Relaxed structures: Ba2Bi2O2Se3

Films of Ba2Bi2O2Se3 with (010) faces were cut to different thicknesses. Each has the bulk's composition, and bare surfaces. The in-plane lattice was held at the bulk's, and all atoms relaxed.

The (010) surface of Ba2Bi2O2Se3 (C2/m), 4.2 Å film, relaxed in PBEsol (VASP):
18
Lattice="11.7242 -0.0048 0 -1.6476 9.6205 0 0 0 15.08" pbc="T T F"
O 1.971 3.39 6.285
O 8.106 6.226 6.285
Bi 8.754 4.232 6.466
Bi 1.323 5.384 6.466
Se 9.651 0.955 6.605
Se 0.425 8.661 6.605
Se 5.862 -0.002 6.95
Ba 4.279 2.862 7.236
Ba 5.798 6.754 7.236
Ba 0.76 1.946 7.844
Ba 9.317 7.67 7.844
Se -0.824 4.81 8.13
Se 7.111 3.848 8.475
Se 2.965 5.768 8.475
Bi 8.009 0.571 8.614
Bi 2.068 9.044 8.614
O 3.068 1.418 8.795
O 7.009 8.198 8.795

The (010) surface of Ba2Bi2O2Se3 (C2/m), 6.2 Å film, relaxed in PBEsol (VASP):
27
Lattice="11.7242 -0.0048 0 -1.6476 9.6205 0 0 0 17.1599" pbc="T T F"
Ba 3.734 2.298 6.254
Ba 6.343 7.318 6.254
Se 5.862 -0.002 6.542
Se 9.937 0.557 6.56
O 1.69 3.628 6.633
O 8.387 5.988 6.633
Se 0.14 9.058 6.56
Bi 8.605 3.98 6.945
Bi 1.472 5.636 6.945
Bi 7.962 0.476 8.58
O 3.386 1.633 8.58
Ba 0.665 1.934 8.58
Se 6.4 3.652 8.58
Se -0.824 4.81 8.58
Se 3.677 5.964 8.58
Ba 9.412 7.681 8.58
O 6.69 7.983 8.58
Bi 2.114 9.14 8.58
Bi 8.605 3.98 10.215
Bi 1.472 5.636 10.215
O 1.69 3.628 10.527
O 8.387 5.988 10.527
Se 5.862 -0.002 10.618
Se 9.937 0.557 10.6
Se 0.14 9.058 10.6
Ba 3.734 2.298 10.906
Ba 6.343 7.318 10.906

The (010) surface of Ba2Bi2O2Se3 (C2/m), 8.3 Å film, relaxed in PBEsol (VASP):
36
Lattice="11.7242 -0.0048 0 -1.6476 9.6205 0 0 0 19.2399" pbc="T T F"
O 1.756 3.348 6.392
O 8.321 6.268 6.392
Se 5.862 -0.002 6.532
Bi 8.829 4.264 6.531
Bi 1.248 5.352 6.531
Ba 4.172 2.716 6.617
Ba 5.904 6.899 6.617
Se 9.82 0.936 6.751
Se 0.256 8.68 6.751
Se 6.804 3.9 8.267
Se -0.824 4.81 8.288
Se 3.272 5.715 8.267
Ba 0.856 1.935 8.371
Ba 9.221 7.681 8.371
Bi 7.865 0.548 8.461
Bi 2.212 9.067 8.461
O 3.482 1.55 8.654
O 6.594 8.066 8.654
O 1.556 3.258 10.586
O 8.521 6.358 10.586
Bi 8.898 4.255 10.779
Bi 1.179 5.361 10.779
Ba 4.183 2.873 10.869
Ba 5.894 6.743 10.869
Se 5.862 -0.002 10.952
Se 9.958 0.903 10.973
Se 0.119 8.713 10.973
Se 6.942 3.867 12.489
Se 3.135 5.749 12.489
Ba 0.866 2.092 12.622
Ba 9.21 7.524 12.622
Bi 7.934 0.539 12.709
Se -0.824 4.81 12.708
Bi 2.143 9.076 12.709
O 3.283 1.46 12.848
O 6.794 8.156 12.848
